Relaxed structures: CuAlTe2

Biaxial strain was applied to CuAlTe2 in the (100) plane. Positive strain is tensile. The atoms and the rest of the lattice relaxed, so that the only stress is the imposed one.

CuAlTe2 (I-42d), relaxed in r2SCAN+D3(BJ)-ATM (our DFT code):
{"group": "I-42d", "cell": {"a": 6.014, "c": 11.954}, "sites": [["Al", "4b", 0, 0, 0.5], ["Cu", "4a", 0, 0, 0], ["Te", "8d", 0.2414, 0.75, 0.125]]}

CuAlTe2 (I-42d), relaxed in r2SCAN0 (VASP):
{"group": "I-42d", "cell": {"a": 6.04, "c": 11.947}, "sites": [["Al", "4b", 0, 0, 0.5], ["Cu", "4a", 0, 0, 0], ["Te", "8d", 0.2463, 0.75, 0.125]]}

CuAlTe2 (I-42d), -3% biaxial strain in the (100) plane, relaxed in HSE06 (our DFT code):
{"group": "I2_12_12_1", "cell": {"a": 5.889, "b": 6.269, "c": 11.649}, "sites": [["Al", "4c", 0, 0.25, 0.1259], ["Cu", "4c", 0, 0.25, 0.6241], ["Te", "4a", 0.2435, 0.5, 0.75], ["Te", "4b", 0.25, 0.0019, 0.5]]}

CuAlTe2 (I-42d), -3% biaxial strain in the (100) plane, relaxed in PBEsol (our DFT code):
{"group": "I2_12_12_1", "cell": {"a": 5.815, "b": 6.203, "c": 11.585}, "sites": [["Al", "4c", 0, 0.25, 0.1254], ["Cu", "4c", 0, 0.25, 0.6248], ["Te", "4a", 0.2361, 0.5, 0.75], ["Te", "4b", 0.25, 0.0106, 0.5]]}

CuAlTe2 (I-42d), -3% biaxial strain in the (100) plane, relaxed in r2SCAN (our DFT code):
{"group": "I2_12_12_1", "cell": {"a": 5.861, "b": 6.242, "c": 11.646}, "sites": [["Al", "4c", 0, 0.25, 0.1256], ["Cu", "4c", 0, 0.25, 0.6245], ["Te", "4a", 0.2398, 0.5, 0.75], ["Te", "4b", 0.25, 0.0066, 0.5]]}

CuAlTe2 (I-42d), -3% biaxial strain in the (100) plane, relaxed in r2SCAN+D3(BJ)-ATM (our DFT code):
{"group": "I2_12_12_1", "cell": {"a": 5.834, "b": 6.218, "c": 11.595}, "sites": [["Al", "4c", 0, 0.25, 0.1256], ["Cu", "4c", 0, 0.25, 0.6245], ["Te", "4a", 0.2395, 0.5, 0.75], ["Te", "4b", 0.25, 0.0069, 0.5]]}

CuAlTe2 (I-42d), -3% biaxial strain in the (100) plane, relaxed in r2SCAN0 (VASP):
{"group": "I2_12_12_1", "cell": {"a": 5.859, "b": 6.238, "c": 11.588}, "sites": [["Al", "4c", 0, 0.25, 0.1258], ["Cu", "4c", 0, 0.25, 0.6243], ["Te", "4a", 0.2438, 0.5, 0.75], ["Te", "4b", 0.25, 0.0021, 0.5]]}

CuAlTe2 (I-42d), -1.5% biaxial strain in the (100) plane, relaxed in HSE06 (our DFT code):
{"group": "I2_12_12_1", "cell": {"a": 5.98, "b": 6.17, "c": 11.829}, "sites": [["Al", "4c", 0, 0.25, 0.1254], ["Cu", "4c", 0, 0.25, 0.6246], ["Te", "4a", 0.2449, 0.5, 0.75], ["Te", "4b", 0.25, 0.0029, 0.5]]}

CuAlTe2 (I-42d), -1.5% biaxial strain in the (100) plane, relaxed in PBEsol (our DFT code):
{"group": "I2_12_12_1", "cell": {"a": 5.905, "b": 6.099, "c": 11.764}, "sites": [["Al", "4c", 0, 0.25, 0.1252], ["Cu", "4c", 0, 0.25, 0.625], ["Te", "4a", 0.2369, 0.5, 0.75], ["Te", "4b", 0.25, 0.0116, 0.5]]}

CuAlTe2 (I-42d), -1.5% biaxial strain in the (100) plane, relaxed in r2SCAN (our DFT code):
{"group": "I2_12_12_1", "cell": {"a": 5.952, "b": 6.142, "c": 11.826}, "sites": [["Al", "4c", 0, 0.25, 0.1253], ["Cu", "4c", 0, 0.25, 0.6248], ["Te", "4a", 0.2408, 0.5, 0.75], ["Te", "4b", 0.25, 0.0075, 0.5]]}

CuAlTe2 (I-42d), -1.5% biaxial strain in the (100) plane, relaxed in r2SCAN+D3(BJ)-ATM (our DFT code):
{"group": "I2_12_12_1", "cell": {"a": 5.924, "b": 6.117, "c": 11.774}, "sites": [["Al", "4c", 0, 0.25, 0.1253], ["Cu", "4c", 0, 0.25, 0.6248], ["Te", "4a", 0.2405, 0.5, 0.75], ["Te", "4b", 0.25, 0.0078, 0.5]]}

CuAlTe2 (I-42d), -1.5% biaxial strain in the (100) plane, relaxed in r2SCAN0 (VASP):
{"group": "I2_12_12_1", "cell": {"a": 5.95, "b": 6.138, "c": 11.768}, "sites": [["Al", "4c", 0, 0.25, 0.1253], ["Cu", "4c", 0, 0.25, 0.6248], ["Te", "4a", 0.2451, 0.5, 0.75], ["Te", "4b", 0.25, 0.003, 0.5]]}

CuAlTe2 (I-42d), +1.5% biaxial strain in the (100) plane, relaxed in HSE06 (our DFT code):
{"group": "I2_12_12_1", "cell": {"a": 5.97, "b": 6.162, "c": 12.189}, "sites": [["Al", "4c", 0, 0.25, 0.1253], ["Cu", "4c", 0, 0.25, 0.6247], ["Te", "4a", 0.2455, 0, 0.75], ["Te", "4b", 0.25, 0.4976, 0.5]]}

CuAlTe2 (I-42d), +1.5% biaxial strain in the (100) plane, relaxed in PBEsol (our DFT code):
{"group": "I2_12_12_1", "cell": {"a": 5.89, "b": 6.085, "c": 12.123}, "sites": [["Al", "4c", 0, 0.25, 0.1251], ["Cu", "4c", 0, 0.25, 0.625], ["Te", "4a", 0.2368, 0, 0.75], ["Te", "4b", 0.25, 0.4882, 0.5]]}

CuAlTe2 (I-42d), +1.5% biaxial strain in the (100) plane, relaxed in r2SCAN (our DFT code):
{"group": "I2_12_12_1", "cell": {"a": 5.941, "b": 6.133, "c": 12.187}, "sites": [["Al", "4c", 0, 0.25, 0.1252], ["Cu", "4c", 0, 0.25, 0.6249], ["Te", "4a", 0.241, 0, 0.75], ["Te", "4b", 0.25, 0.4927, 0.5]]}

CuAlTe2 (I-42d), +1.5% biaxial strain in the (100) plane, relaxed in r2SCAN+D3(BJ)-ATM (our DFT code):
{"group": "I2_12_12_1", "cell": {"a": 5.912, "b": 6.105, "c": 12.133}, "sites": [["Al", "4c", 0, 0.25, 0.1252], ["Cu", "4c", 0, 0.25, 0.6249], ["Te", "4a", 0.2407, 0, 0.75], ["Te", "4b", 0.25, 0.4923, 0.5]]}

CuAlTe2 (I-42d), +1.5% biaxial strain in the (100) plane, relaxed in r2SCAN0 (VASP):
{"group": "I2_12_12_1", "cell": {"a": 5.937, "b": 6.131, "c": 12.126}, "sites": [["Al", "4c", 0, 0.25, 0.1253], ["Cu", "4c", 0, 0.25, 0.6247], ["Te", "4a", 0.2456, 0, 0.75], ["Te", "4b", 0.25, 0.4976, 0.5]]}

CuAlTe2 (I-42d), +3% biaxial strain in the (100) plane, relaxed in HSE06 (our DFT code):
{"group": "I2_12_12_1", "cell": {"a": 5.869, "b": 6.253, "c": 12.37}, "sites": [["Al", "4c", 0, 0.25, 0.1256], ["Cu", "4c", 0, 0.25, 0.6245], ["Te", "4a", 0.2449, 0, 0.75], ["Te", "4b", 0.25, 0.4989, 0.5]]}

CuAlTe2 (I-42d), +3% biaxial strain in the (100) plane, relaxed in PBEsol (our DFT code):
{"group": "I2_12_12_1", "cell": {"a": 5.782, "b": 6.175, "c": 12.302}, "sites": [["Al", "4c", 0, 0.25, 0.1252], ["Cu", "4c", 0, 0.25, 0.625], ["Te", "4a", 0.2361, 0, 0.75], ["Te", "4b", 0.25, 0.4889, 0.5]]}

CuAlTe2 (I-42d), +3% biaxial strain in the (100) plane, relaxed in r2SCAN (our DFT code):
{"group": "I2_12_12_1", "cell": {"a": 5.838, "b": 6.224, "c": 12.367}, "sites": [["Al", "4c", 0, 0.25, 0.1254], ["Cu", "4c", 0, 0.25, 0.6248], ["Te", "4a", 0.2404, 0, 0.75], ["Te", "4b", 0.25, 0.4936, 0.5]]}

CuAlTe2 (I-42d), +3% biaxial strain in the (100) plane, relaxed in r2SCAN+D3(BJ)-ATM (our DFT code):
{"group": "I2_12_12_1", "cell": {"a": 5.807, "b": 6.195, "c": 12.312}, "sites": [["Al", "4c", 0, 0.25, 0.1254], ["Cu", "4c", 0, 0.25, 0.6248], ["Te", "4a", 0.24, 0, 0.75], ["Te", "4b", 0.25, 0.4932, 0.5]]}

CuAlTe2 (I-42d), +3% biaxial strain in the (100) plane, relaxed in r2SCAN0 (VASP):
{"group": "I2_12_12_1", "cell": {"a": 5.834, "b": 6.222, "c": 12.305}, "sites": [["Al", "4c", 0, 0.25, 0.1256], ["Cu", "4c", 0, 0.25, 0.6247], ["Te", "4a", 0.2451, 0, 0.75], ["Te", "4b", 0.25, 0.4989, 0.5]]}

CuAlTe2 (I-42d), +3% biaxial strain in the (100) plane, other dimensions held, relaxed in HSE06 (our DFT code):
{"group": "I2_12_12_1", "cell": {"a": 6.071, "b": 6.253, "c": 12.37}, "sites": [["Al", "4c", 0, 0.25, 0.1253], ["Cu", "4c", 0, 0.25, 0.6248], ["Te", "4a", 0.2479, 0, 0.75], ["Te", "4b", 0.25, 0.4999, 0.5]]}

CuAlTe2 (I-42d), +3% biaxial strain in the (100) plane, other dimensions held, relaxed in PBEsol (our DFT code):
{"group": "I2_12_12_1", "cell": {"a": 5.995, "b": 6.175, "c": 12.302}, "sites": [["Al", "4c", 0, 0.25, 0.1251], ["Cu", "4c", 0, 0.25, 0.625], ["Te", "4a", 0.2377, 0, 0.75], ["Te", "4b", 0.25, 0.4892, 0.5]]}

CuAlTe2 (I-42d), +3% biaxial strain in the (100) plane, other dimensions held, relaxed in r2SCAN (our DFT code):
{"group": "I2_12_12_1", "cell": {"a": 6.042, "b": 6.224, "c": 12.367}, "sites": [["Al", "4c", 0, 0.25, 0.1252], ["Cu", "4c", 0, 0.25, 0.6249], ["Te", "4a", 0.2426, 0, 0.75], ["Te", "4b", 0.25, 0.4942, 0.5]]}

CuAlTe2 (I-42d), +3% biaxial strain in the (100) plane, other dimensions held, relaxed in r2SCAN+D3(BJ)-ATM (our DFT code):
{"group": "I2_12_12_1", "cell": {"a": 6.014, "b": 6.195, "c": 12.312}, "sites": [["Al", "4c", 0, 0.25, 0.1252], ["Cu", "4c", 0, 0.25, 0.6249], ["Te", "4a", 0.2422, 0, 0.75], ["Te", "4b", 0.25, 0.4938, 0.5]]}

CuAlTe2 (I-42d), +3% biaxial strain in the (100) plane, other dimensions held, relaxed in r2SCAN0 (VASP):
{"group": "I2_12_12_1", "cell": {"a": 6.041, "b": 6.222, "c": 12.305}, "sites": [["Al", "4c", 0, 0.25, 0.1253], ["Cu", "4c", 0, 0.25, 0.6249], ["Te", "4a", 0.2481, 0, 0.75], ["Te", "4b", 0.25, 0.4999, 0.5]]}
